Relaxed structures: InGaAlN3

In InGaAlN3, one Al atom in 4 was replaced by Si or Ge. All runs used one cell of 24 atoms, in which the atoms and the lattice relaxed.

Si substituting for Al in InGaAlN3 (P3m1), 1 in 4, relaxed in PBEsol (VASP):
{"group": "P3m1", "cell": {"a": 6.502, "c": 8.104}, "sites": [["Al", "3d", 0.0059, 0.503, 0.6787], ["Ga", "1c", "2/3", "1/3", 0.9908], ["Ga", "3d", 0.168, 0.3359, 0.9889], ["In", "1b", "1/3", "2/3", 0.3345], ["In", "3d", 0.3324, 0.1662, 0.3382], ["N", "1a", 0, 0, 0.8989], ["N", "1b", "1/3", "2/3", 0.607], ["N", "1c", "2/3", "1/3", 0.2274], ["N", "3d", 0.1655, 0.331, 0.2235], ["N", "3d", 0.3134, 0.1567, 0.6146], ["N", "3d", 0.5002, 0.0004, 0.9096], ["Si", "1a", 0, 0, 0.6804]]}

Ge substituting for Al in InGaAlN3 (P3m1), 1 in 4, relaxed in PBEsol (VASP):
{"group": "P3m1", "cell": {"a": 6.551, "c": 8.111}, "sites": [["Al", "3d", 0.0032, 0.5016, 0.6788], ["Ga", "1c", "2/3", "1/3", 0.989], ["Ga", "3d", 0.1689, 0.3379, 0.9911], ["Ge", "1a", 0, 0, 0.6762], ["In", "1b", "1/3", "2/3", 0.3377], ["In", "3d", 0.3339, 0.1669, 0.3353], ["N", "1a", 0, 0, 0.9099], ["N", "1b", "1/3", "2/3", 0.609], ["N", "1c", "2/3", "1/3", 0.225], ["N", "3d", 0.0006, 0.5003, 0.9105], ["N", "3d", 0.1667, 0.3334, 0.2263], ["N", "3d", 0.3346, 0.1673, 0.6091]]}
